Relaxed structures: BaFe2As2

In BaFe2As2, every Ba atom was replaced by K, Ca or Sr. Each began in the structure of BaFe2As2, and the atoms and the lattice relaxed within its symmetry.

BaFe2As2 (I4/mmm), relaxed in PBE (GPAW) (doubtful):
{"group": "I4/mmm", "cell": {"a": 3.973, "c": 12.647}, "sites": [["As", "4e", 0, 0, 0.3461], ["Ba", "2a", 0, 0, 0], ["Fe", "4d", 0, 0.5, 0.25]]}

BaFe2As2 (I4/mmm), relaxed in SCAN (VASP) (doubtful):
{"group": "I4/mmm", "cell": {"a": 3.907, "c": 12.587}, "sites": [["As", "4e", 0, 0, 0.3434], ["Ba", "2a", 0, 0, 0], ["Fe", "4d", 0, 0.5, 0.25]]}

KFe2As2 (I4/mmm), spin-polarized, relaxed in SCAN (VASP) (doubtful):
{"group": "I4/mmm", "cell": {"a": 3.595, "c": 14.896}, "sites": [["As", "4e", 0, 0, 0.3537], ["Fe", "4d", 0, 0.5, 0.25], ["K", "2a", 0, 0, 0]]}

CaFe2As2 (I4/mmm), held on the lattice of BaFe2As2, spin-polarized, relaxed in PBE (GPAW):
{"group": "I4/mmm", "cell": {"a": 3.973, "c": 12.647}, "sites": [["As", "4e", 0, 0, 0.3671], ["Ca", "2a", 0, 0, 0], ["Fe", "4d", 0, 0.5, 0.25]]}

CaFe2As2 (I4/mmm), held on the lattice of BaFe2As2, spin-polarized, relaxed in SCAN (VASP):
{"group": "I4/mmm", "cell": {"a": 3.907, "c": 12.584}, "sites": [["As", "4e", 0, 0, 0.3719], ["Ca", "2a", 0, 0, 0], ["Fe", "4d", 0, 0.5, 0.25]]}
